Computed properties of Cu2MgSiTe4 (I-42m)

This crystal was built from Cu2ZnSiTe4 (I-42m) by replacing Zn by Mg.

How was it computed?
The geometry is from r2SCAN (our DFT code, 500 eV cutoff) under symmetry constraints. Single-point runs followed with the hybrid HSE06 (VASP). Values from PBEsol (our DFT code) follow a separate relaxation.

Computing times, on virtual CPUs of a shared AMD EPYC server
Method | k-points | One run
r2SCAN (our DFT code) | 5×5×5 | 42 s on 1 CPU
PBEsol (our DFT code) | 5×5×5 | 31 s on 1 CPU
SCAN (VASP) | 5×5×5 | not given
SCAN+rVV10 (VASP) | 5×5×5 | not given
DD-r2SCANH (our DFT code) | 3×3×3 | 53 s on 2 CPUs
HSE06 (VASP) | 3×3×3 | not given
One run is the wall time to compute the 8-atom cell from scratch, at fixed geometry with those k-points, plus any analysis of its bands, orbitals and charges, which differs between methods. One run of DD-r2SCANH (our DFT code) leaves out the run for its permittivity. Semilocal runs correct the energies, forces and stresses of HSE06 (VASP) for a coarse k-mesh, and a single run's time leaves them out.

Spin-orbit coupling is left out of the properties listed below, though the crystal holds Te. For the thermal conductivity, force constants were fitted to randomly displaced supercells, with k-meshes of their own, for the phonons' Boltzmann equation with three-phonon, four-phonon and isotope scattering. The crystal is perfect, ordered and at its 0 K volume, and conduction and scattering by electrons are left out. With r2SCAN or PBEsol, half of about 90 measured crystals came within a fifth and nine in ten within a factor of 2, not counting the softest and most anharmonic, for which no value is given. A learned potential lacks long-range dipole forces, and is typically 10 to 25% from DFT. The HSE06 k-mesh is coarse, which can put its gap about 0.05 eV off.

Where are the atoms?
{"space_group": "I-42m (No. 121)", "abc_angstrom": [6.136, 6.136, 11.811], "angles": [90, 90, 90], "sites": [["Si", "2b", 0, 0, 0.5], ["Cu", "4d", 0, 0.5, 0.25], ["Mg", "2a", 0, 0, 0], ["Te", "8i", 0.2683, 0.2683, 0.133]]}

What does the calculation predict?
Property | r2SCAN | HSE06 | PBEsol
Band gap (eV) | 1.01 | 1.56 | 0.71
Formation energy (eV/atom) | −0.341 | n/a | −0.231
Volume per atom (Å³) | 27.79 | n/a | 27.19
Mean lattice thermal conductivity at 300 K (W/(m K)) | 6.33 | n/a | n/a

In r2SCAN the valence edge is mainly Te p and Cu d. The machine-learned potential PET-OMat-S disagrees on the mean lattice thermal conductivity at 300 K, giving 4.07 W/(m K).

What is known of its stability?
At 0 K, r2SCAN finds no imaginary vibration at the zone centre.